Magnetic moments of Gd10CoSnSb4 (I422)

The starting structure is that of Zr10NiSnSb4 (I422), with Zr replaced by Gd, and Ni replaced by Co.

Method
VASP relaxed the atoms and the lattice in PBE+U, with PBE PAW potentials (Co, Sn_d, Sb, Gd), a 520 eV cutoff, Gaussian smearing of 0.1 eV, U = 6 eV on Gd f and 5×5×5 k-points along the computed cell's own vectors. The spins are collinear and spin–orbit coupling is left out, so no moment has an orbital part. An atom's moment is the part within a sphere round it, so the atoms' moments needn't add up to the cell's. In a test, such moments on V to Ni lay typically 0.2 to 0.4 μB from measured ordered moments.

Computing times, on virtual CPUs of a shared Intel Xeon server
Method | k-points | Work | Runs | Total CPU time
PBE+U (VASP) | 5×5×5 | 1 cell of 16 atoms, relaxed | 5 | 120 h
A total includes any relaxation, mostly from another method's geometry, and further runs for band edges, spin states, other properties or references, whose cells and meshes can differ.

The PBE+U formation energy is against the pure elements, each relaxed by the same method, and has no fitted corrections. In a test on known compounds, such values lay typically 0.05 eV per atom from measured enthalpies, and over 0.18 in one case of ten. It doesn't show whether the crystal is stable against other compounds.

Structure
The crystal is tetragonal (I422). Its 16-atom cell in JSON:
{"lattice_angstrom": [[-6.0321, 6.0321, 3.0819], [6.0321, -6.0321, 3.0819], [6.0321, 6.0321, -3.0819]], "species": ["Co", "Sn", "Sb", "Sb", "Sb", "Sb", "Gd", "Gd", "Gd", "Gd", "Gd", "Gd", "Gd", "Gd", "Gd", "Gd"], "fractional": [[0.5, 0.5, 0.0], [0.0, 0.0, 0.0], [0.4111, 0.9111, 0.8222], [0.0889, 0.5889, 0.1778], [0.9111, 0.0889, 0.5], [0.5889, 0.4111, 0.5], [0.3382, 0.4702, 0.2886], [0.1817, 0.0496, 0.7114], [0.8183, 0.5298, 0.8679], [0.6618, 0.9504, 0.1321], [0.0496, 0.3382, 0.8679], [0.4702, 0.1817, 0.1321], [0.9504, 0.8183, 0.2886], [0.5298, 0.6618, 0.7114], [0.0, 0.5, 0.5], [0.5, 0.0, 0.5]]}

Spin moments in μB, in the same order of atoms:
PBE+U: −1.15 −0.05 −0.08 −0.08 −0.08 −0.08 7.16 7.16 7.16 7.16 7.16 7.16 7.16 7.16 7.24 7.24

Results
Net spin moment of the 16-atom cell: PBE+U gives 78.65 μB
Formation energy: PBE+U gives −0.723 eV/atom
Volume: PBE+U gives 28.03 Å³ per atom

In PBE+U the state given has antiparallel spins that don't cancel, and no gap or one of under 0.1 eV. Its spins started with sizes of 2.5 μB on Co and 7 μB on Gd. The crystal was first relaxed from a start with the spin of Gd opposed to those of the 3d metals, and one other pattern of signs was then tried at that geometry. That ended with much the same moments as the first. An order that wasn't tried may lie lower. The relaxation kept the symmetry of the atoms and their starting spins. Any distortions of under 0.02 Å were then averaged out.